Relaxed structures: CsSnBr3

In CsSnBr3, a fraction x of the Br atoms was replaced by Cl. Every composition used one cell of 20 atoms with 12 of these sites, and the atoms and the lattice relaxed.

CsSnBr3 (Pnma), relaxed in AM05 (VASP):
{"group": "Pnma", "cell": {"a": 9.964, "b": 4.536, "c": 16.895}, "sites": [["Br", "4c", 0.0201, 0.75, 0.3854], ["Br", "4c", 0.1693, 0.75, 0.0023], ["Br", "4c", 0.2078, 0.25, 0.2053], ["Cs", "4c", 0.0844, 0.25, 0.8301], ["Sn", "4c", 0.1599, 0.75, 0.5617]]}

CsSnBr3 (Pnma), relaxed in SCAN+rVV10 (VASP):
{"group": "Pnma", "cell": {"a": 9.549, "b": 4.462, "c": 16.87}, "sites": [["Br", "4c", 0.0325, 0.75, 0.3677], ["Br", "4c", 0.1757, 0.75, 0.0048], ["Br", "4c", 0.2103, 0.25, 0.2028], ["Cs", "4c", 0.0874, 0.25, 0.8364], ["Sn", "4c", 0.1422, 0.75, 0.5663]]}

CsSnBr3 (Pnma), relaxed in rev-vdW-DF2 (CP2K):
{"group": "Pnma", "cell": {"a": 9.687, "b": 4.594, "c": 16.778}, "sites": [["Br", "4c", 0.0299, 0.75, 0.3805], ["Br", "4c", 0.1624, 0.75, 0.0008], ["Br", "4c", 0.1991, 0.25, 0.2108], ["Cs", "4c", 0.0889, 0.25, 0.8305], ["Sn", "4c", 0.16, 0.75, 0.5638]]}

Cs2Sn2Br5Cl (Pmc21), unstable to distortion according to a learned potential, relaxed in PBEsol (our DFT code):
{"group": "Pmc2_1", "cell": {"a": 4.422, "b": 16.469, "c": 9.644}, "sites": [["Br", "2a", 0, 0.1276, 0.9738], ["Br", "2a", 0, 0.2482, 0.3361], ["Br", "2a", 0, 0.4575, 0.7022], ["Br", "2b", 0.5, 0.042, 0.2995], ["Br", "2b", 0.5, 0.3679, 0.0212], ["Cl", "2b", 0.5, 0.2556, 0.6697], ["Cs", "2a", 0, 0.0865, 0.5923], ["Cs", "2b", 0.5, 0.4176, 0.4135], ["Sn", "2a", 0, 0.3101, 0.8343], ["Sn", "2b", 0.5, 0.1864, 0.1575]]}

Cs2Sn2Br5Cl (Pmc21), unstable to distortion according to a learned potential, relaxed in HSE06 (our DFT code):
{"group": "Pmc2_1", "cell": {"a": 4.511, "b": 16.922, "c": 9.905}, "sites": [["Br", "2a", 0, 0.1239, 0.9812], ["Br", "2a", 0, 0.2457, 0.3302], ["Br", "2a", 0, 0.4536, 0.7033], ["Br", "2b", 0.5, 0.0459, 0.2971], ["Br", "2b", 0.5, 0.3714, 0.0141], ["Cl", "2b", 0.5, 0.2583, 0.6755], ["Cs", "2a", 0, 0.0898, 0.5959], ["Cs", "2b", 0.5, 0.4146, 0.4106], ["Sn", "2a", 0, 0.3135, 0.8364], ["Sn", "2b", 0.5, 0.1832, 0.1557]]}

Cs2Sn2Br5Cl (Pmc21), unstable to distortion according to a learned potential, relaxed in rev-vdW-DF2 (CP2K):
{"group": "Pmc2_1", "cell": {"a": 4.533, "b": 16.657, "c": 9.687}, "sites": [["Br", "2a", 0, 0.1288, 0.9717], ["Br", "2a", 0, 0.2501, 0.3422], ["Br", "2a", 0, 0.4614, 0.6972], ["Br", "2b", 0.5, 0.0384, 0.3041], ["Br", "2b", 0.5, 0.3673, 0.024], ["Cl", "2b", 0.5, 0.2535, 0.6651], ["Cs", "2a", 0, 0.0854, 0.5926], ["Cs", "2b", 0.5, 0.4187, 0.4117], ["Sn", "2a", 0, 0.3109, 0.8297], ["Sn", "2b", 0.5, 0.1859, 0.1616]]}

Cs4Sn4Br5Cl7 (Pm), unstable to distortion according to a learned potential, relaxed in PBEsol (our DFT code):
{"group": "Pm", "cell": {"a": 9.142, "b": 4.349, "c": 16.629, "beta": 90.09}, "sites": [["Br", "1a", 0.0421, 0, 0.6436], ["Br", "1a", 0.192, 0, 0.9998], ["Br", "1a", 0.5429, 0, 0.8553], ["Br", "1a", 0.6904, 0, 0.4992], ["Br", "1a", 0.7826, 0, 0.2013], ["Cl", "1a", 0.2748, 0, 0.305], ["Cl", "1b", 0.2202, 0.5, 0.8081], ["Cl", "1b", 0.297, 0.5, 0.49], ["Cl", "1b", 0.4667, 0.5, 0.137], ["Cl", "1b", 0.7197, 0.5, 0.691], ["Cl", "1b", 0.7981, 0.5, 0.009], ["Cl", "1b", 0.9656, 0.5, 0.3619], ["Cs", "1a", 0.423, 0, 0.6544], ["Cs", "1a", 0.9235, 0, 0.8446], ["Cs", "1b", 0.0909, 0.5, 0.1667], ["Cs", "1b", 0.5726, 0.5, 0.3361], ["Sn", "1a", 0.1192, 0, 0.431], ["Sn", "1a", 0.6213, 0, 0.067], ["Sn", "1b", 0.3793, 0.5, 0.9327], ["Sn", "1b", 0.878, 0.5, 0.5664]]}

Cs4Sn4Br5Cl7 (Pm), unstable to distortion according to a learned potential, relaxed in AM05 (VASP):
{"group": "Pm", "cell": {"a": 9.704, "b": 4.442, "c": 16.546, "beta": 90.06}, "sites": [["Br", "1b", 0.025, 0.5, 0.3762], ["Br", "1b", 0.166, 0.5, 0.0019], ["Br", "1b", 0.525, 0.5, 0.1248], ["Br", "1b", 0.6671, 0.5, 0.4995], ["Br", "1b", 0.7944, 0.5, 0.7925], ["Cl", "1a", 0.2102, 0, 0.1991], ["Cl", "1a", 0.3245, 0, 0.5066], ["Cl", "1a", 0.4883, 0, 0.8838], ["Cl", "1a", 0.7103, 0, 0.3023], ["Cl", "1a", 0.8207, 0, 0.994], ["Cl", "1a", 0.9947, 0, 0.6169], ["Cl", "1b", 0.2885, 0.5, 0.7011], ["Cs", "1a", 0.0929, 0, 0.8262], ["Cs", "1a", 0.5711, 0, 0.6718], ["Cs", "1b", 0.4097, 0.5, 0.3348], ["Cs", "1b", 0.9089, 0.5, 0.1663], ["Sn", "1a", 0.3428, 0, 0.0646], ["Sn", "1a", 0.8432, 0, 0.4368], ["Sn", "1b", 0.1591, 0.5, 0.5639], ["Sn", "1b", 0.6576, 0.5, 0.9369]]}

Cs4Sn4Br5Cl7 (Pm), unstable to distortion according to a learned potential, relaxed in HSE06 (our DFT code):
{"group": "Pm", "cell": {"a": 9.429, "b": 4.451, "c": 17.058, "beta": 90.05}, "sites": [["Br", "1b", 0.0285, 0.5, 0.3573], ["Br", "1b", 0.1856, 0.5, 0.0027], ["Br", "1b", 0.5284, 0.5, 0.1437], ["Br", "1b", 0.6859, 0.5, 0.4981], ["Br", "1b", 0.7915, 0.5, 0.8002], ["Cl", "1a", 0.2107, 0, 0.1905], ["Cl", "1a", 0.304, 0, 0.5121], ["Cl", "1a", 0.4804, 0, 0.8634], ["Cl", "1a", 0.7101, 0, 0.3103], ["Cl", "1a", 0.8009, 0, 0.9897], ["Cl", "1a", 0.9833, 0, 0.637], ["Cl", "1b", 0.2849, 0.5, 0.6942], ["Cs", "1a", 0.1017, 0, 0.8336], ["Cs", "1a", 0.5833, 0, 0.6636], ["Cs", "1b", 0.4116, 0.5, 0.3464], ["Cs", "1b", 0.9116, 0.5, 0.1545], ["Sn", "1a", 0.3653, 0, 0.0708], ["Sn", "1a", 0.8653, 0, 0.4301], ["Sn", "1b", 0.134, 0.5, 0.5721], ["Sn", "1b", 0.6332, 0.5, 0.9297]]}

Cs4Sn4Br5Cl7 (Pm), unstable to distortion according to a learned potential, relaxed in rev-vdW-DF2 (CP2K):
{"group": "Pm", "cell": {"a": 9.423, "b": 4.497, "c": 16.424, "beta": 90.1}, "sites": [["Br", "1a", 0.0324, 0, 0.6235], ["Br", "1a", 0.1557, 0, 0.0013], ["Br", "1a", 0.533, 0, 0.8751], ["Br", "1a", 0.6546, 0, 0.4974], ["Br", "1a", 0.807, 0, 0.2136], ["Cl", "1a", 0.299, 0, 0.2934], ["Cl", "1b", 0.2018, 0.5, 0.7949], ["Cl", "1b", 0.3283, 0.5, 0.4957], ["Cl", "1b", 0.4783, 0.5, 0.1175], ["Cl", "1b", 0.7019, 0.5, 0.7039], ["Cl", "1b", 0.8306, 0.5, 0.0043], ["Cl", "1b", 0.9779, 0.5, 0.3819], ["Cs", "1a", 0.4093, 0, 0.6675], ["Cs", "1a", 0.9097, 0, 0.8312], ["Cs", "1b", 0.1013, 0.5, 0.1745], ["Cs", "1b", 0.5795, 0.5, 0.3273], ["Sn", "1a", 0.1595, 0, 0.4342], ["Sn", "1a", 0.6625, 0, 0.0643], ["Sn", "1b", 0.3393, 0.5, 0.9355], ["Sn", "1b", 0.8383, 0.5, 0.5631]]}

Cs4Sn4BrCl11 (Pm), unstable to distortion according to a learned potential, relaxed in PBEsol (our DFT code):
{"group": "Pm", "cell": {"a": 8.937, "b": 4.286, "c": 16.395, "beta": 90.29}, "sites": [["Br", "1b", 0.8012, 0.5, 0.0037], ["Cl", "1a", 0.0387, 0, 0.6406], ["Cl", "1a", 0.2023, 0, 0.992], ["Cl", "1a", 0.2775, 0, 0.3056], ["Cl", "1a", 0.5372, 0, 0.8574], ["Cl", "1a", 0.7011, 0, 0.507], ["Cl", "1a", 0.7727, 0, 0.1968], ["Cl", "1b", 0.2255, 0.5, 0.8036], ["Cl", "1b", 0.2993, 0.5, 0.4936], ["Cl", "1b", 0.4588, 0.5, 0.1467], ["Cl", "1b", 0.7247, 0.5, 0.6941], ["Cl", "1b", 0.9636, 0.5, 0.3579], ["Cs", "1a", 0.4201, 0, 0.6583], ["Cs", "1a", 0.9217, 0, 0.8368], ["Cs", "1b", 0.0813, 0.5, 0.1604], ["Cs", "1b", 0.5817, 0.5, 0.3435], ["Sn", "1a", 0.1173, 0, 0.4316], ["Sn", "1a", 0.6059, 0, 0.0719], ["Sn", "1b", 0.3853, 0.5, 0.9308], ["Sn", "1b", 0.8841, 0.5, 0.5676]]}

Cs4Sn4BrCl11 (Pm), unstable to distortion according to a learned potential, relaxed in HSE06 (our DFT code):
{"group": "Pm", "cell": {"a": 9.18, "b": 4.386, "c": 16.834, "beta": 90.33}, "sites": [["Br", "1b", 0.8036, 0.5, 0.0064], ["Cl", "1a", 0.0257, 0, 0.6404], ["Cl", "1a", 0.2008, 0, 0.9895], ["Cl", "1a", 0.2851, 0, 0.3069], ["Cl", "1a", 0.5248, 0, 0.857], ["Cl", "1a", 0.6972, 0, 0.5095], ["Cl", "1a", 0.7799, 0, 0.1958], ["Cl", "1b", 0.2176, 0.5, 0.805], ["Cl", "1b", 0.3031, 0.5, 0.4909], ["Cl", "1b", 0.471, 0.5, 0.1469], ["Cl", "1b", 0.717, 0.5, 0.6928], ["Cl", "1b", 0.9766, 0.5, 0.358], ["Cs", "1a", 0.4101, 0, 0.657], ["Cs", "1a", 0.9122, 0, 0.8379], ["Cs", "1b", 0.0911, 0.5, 0.1591], ["Cs", "1b", 0.5915, 0.5, 0.3446], ["Sn", "1a", 0.128, 0, 0.428], ["Sn", "1a", 0.6161, 0, 0.0759], ["Sn", "1b", 0.3757, 0.5, 0.927], ["Sn", "1b", 0.8731, 0.5, 0.5712]]}

Cs4Sn4BrCl11 (Pm), unstable to distortion according to a learned potential, relaxed in rev-vdW-DF2 (CP2K):
{"group": "Pm", "cell": {"a": 9.134, "b": 4.451, "c": 16.263, "beta": 90.33}, "sites": [["Br", "1b", 0.8298, 0.5, 0.0012], ["Cl", "1a", 0.0268, 0, 0.625], ["Cl", "1a", 0.1759, 0, 0.9952], ["Cl", "1a", 0.2995, 0, 0.2956], ["Cl", "1a", 0.5268, 0, 0.8713], ["Cl", "1a", 0.6698, 0, 0.504], ["Cl", "1a", 0.7948, 0, 0.2062], ["Cl", "1b", 0.2041, 0.5, 0.7941], ["Cl", "1b", 0.3309, 0.5, 0.4966], ["Cl", "1b", 0.4684, 0.5, 0.1325], ["Cl", "1b", 0.702, 0.5, 0.7038], ["Cl", "1b", 0.9753, 0.5, 0.3738], ["Cs", "1a", 0.4076, 0, 0.6659], ["Cs", "1a", 0.9096, 0, 0.8288], ["Cs", "1b", 0.093, 0.5, 0.1683], ["Cs", "1b", 0.5939, 0.5, 0.3355], ["Sn", "1a", 0.1551, 0, 0.4339], ["Sn", "1a", 0.6395, 0, 0.0704], ["Sn", "1b", 0.3507, 0.5, 0.9326], ["Sn", "1b", 0.8465, 0.5, 0.5653]]}

CsSnCl3 (Pnma), unstable to distortion according to a learned potential, relaxed in PBEsol (our DFT code):
{"group": "Pnma", "cell": {"a": 8.937, "b": 4.263, "c": 16.296}, "sites": [["Cl", "4c", 0.0372, 0.75, 0.3561], ["Cl", "4c", 0.2019, 0.75, 0.0069], ["Cl", "4c", 0.2234, 0.25, 0.1957], ["Cs", "4c", 0.081, 0.25, 0.8428], ["Sn", "4c", 0.1148, 0.75, 0.5691]]}

CsSnCl3 (Pnma), unstable to distortion according to a learned potential, relaxed in HSE06 (our DFT code):
{"group": "Pnma", "cell": {"a": 9.18, "b": 4.364, "c": 16.736}, "sites": [["Cl", "4c", 0.0239, 0.75, 0.3566], ["Cl", "4c", 0.1976, 0.75, 0.0095], ["Cl", "4c", 0.2149, 0.25, 0.1944], ["Cs", "4c", 0.0913, 0.25, 0.8437], ["Sn", "4c", 0.1264, 0.75, 0.5727]]}

CsSnCl3 (Pnma), unstable to distortion according to a learned potential, relaxed in rev-vdW-DF2 (CP2K):
{"group": "Pnma", "cell": {"a": 9.151, "b": 4.425, "c": 16.148}, "sites": [["Cl", "4c", 0.0249, 0.75, 0.373], ["Cl", "4c", 0.1691, 0.75, 0.0038], ["Cl", "4c", 0.1999, 0.25, 0.206], ["Cs", "4c", 0.0942, 0.25, 0.8339], ["Sn", "4c", 0.1544, 0.75, 0.5665]]}
